Sn2Ge2TeS5 (P21)

This crystal was built from SnGeS3 (P21/c) by replacing 16.7% of the S by Te in an ordered pattern.

How was it computed?
Structure relaxed by rVV10 in our DFT code. Also run on that structure: the hybrid PBE0 (VASP) and GLLB-SC (GPAW).

Computing times, on virtual CPUs of a shared Intel Xeon (Granite Rapids) server
Method | k-points | One run
rVV10 (our DFT code) | 3×2×3 | 2.5 min on 2 CPUs
GLLB-SC (GPAW) | 3×2×3 | not given
PBE0 (VASP) | 2×1×2 | not given
One run is the wall time to compute the 20-atom cell from scratch, at fixed geometry with those k-points, plus any analysis of its bands, orbitals and charges, which differs between methods.

Spin-orbit coupling is left out of the properties listed below, though the crystal holds Te. The formation energy's elemental references include the S8 molecule. The geometry comes from the rVV10 functional, which tends to make lattice constants too large, by up to about 3%.

What does the calculation predict?
Property | rVV10 | PBE0 | GLLB-SC
Band gap (eV) | 1.13 | 2.61 | 1.91
Formation energy (eV/atom) | −0.423 | n/a | n/a
Volume per atom (Å³) | 27.42 | n/a | n/a
Harmonic-mean electron mass (m_e) | 0.900 | n/a | 0.961

In rVV10 the gap is indirect; the conduction edge is mainly S p and Ge s.

What is known of its stability?
Its rVV10 energy of mixing from SnGeS3 and SnGeTe3 in the P21/c structure is +28 meV/atom.

Where are the atoms?
data_Sn2Ge2TeS5
_symmetry_space_group_name_H-M 'P21'
_symmetry_Int_Tables_number 4
_cell_length_a 6.984
_cell_length_b 10.629
_cell_length_c 7.684
_cell_angle_alpha 90
_cell_angle_beta 106.01
_cell_angle_gamma 90
loop_
_atom_site_label
_atom_site_fract_x
_atom_site_fract_y
_atom_site_fract_z
S1 0.6708 0.1643 0.0826
S2 0.0725 0.2773 0.515
S3 0.5656 0.2129 0.5155
S4 0.1757 0.0083 0.2285
Te1 0.3463 0.0125 0.7698
S5 0.1603 0.3176 0.0587
Ge1 0.2473 0.2095 0.3193
Ge2 0.7516 0.2839 0.333
Sn1 0.5365 0.9278 0.1456
Sn2 0.0353 0.586 0.1057